Relaxed structures: SmCu2Si2

In SmCu2Si2, one Si atom in 12 was replaced by Ge or Sb. All runs used one cell of 30 atoms, in which the atoms and the lattice relaxed.

SmCu2Si2 (C2/m), spin-polarized, relaxed in PBEsol:
{"group": "C2/m", "cell": {"a": 5.676, "b": 9.806, "c": 4.015, "beta": 134.95}, "sites": [["Cu", "4h", 0, 0.2499, 0.5], ["Si", "4g", 0, 0.3791, 0], ["Sm", "2a", 0, 0, 0]]}

Ge substituting for Si in SmCu2Si2 (C2/m), 1 in 12, spin-polarized, relaxed in PBEsol:
30
Lattice="-6.0385 -2.0154 -4.913 6.0385 2.0154 -4.913 -0.0053 -8.0459 0" pbc="T T T"
Sm -0.003 -4.023 -9.822
Cu -2.01 -8.048 -7.365
Cu -0.001 -6.089 -7.398
Cu -2.072 -4.023 -7.396
Cu 2.067 -4.023 -7.396
Cu -0.004 -1.957 -7.398
Cu 2.005 0.002 -7.365
Si -4.023 -8.05 -6.102
Si -4.04 -4.025 -6.096
Ge -0.003 -4.023 -6.109
Si 4.035 -4.021 -6.096
Si 0 0 -6.084
Si 4.017 0.004 -6.102
Sm -2.017 -6.037 -4.911
Sm 2.01 -6.034 -4.909
Sm -2.015 -2.012 -4.909
Sm 2.012 -2.009 -4.911
Si -4.028 -8.052 -3.73
Si -4.029 -4.023 -3.726
Si -0.003 -4.023 -3.678
Si 4.024 -4.023 -3.726
Si 0 0 -3.717
Si 4.023 0.006 -3.73
Cu -2.021 -8.046 -2.456
Cu 2.016 0 -2.456
Cu 0.004 -6.043 -2.447
Cu -2.028 -4.025 -2.45
Cu 2.023 -4.021 -2.45
Cu -0.009 -2.003 -2.447
Sm 0 0 -0.008
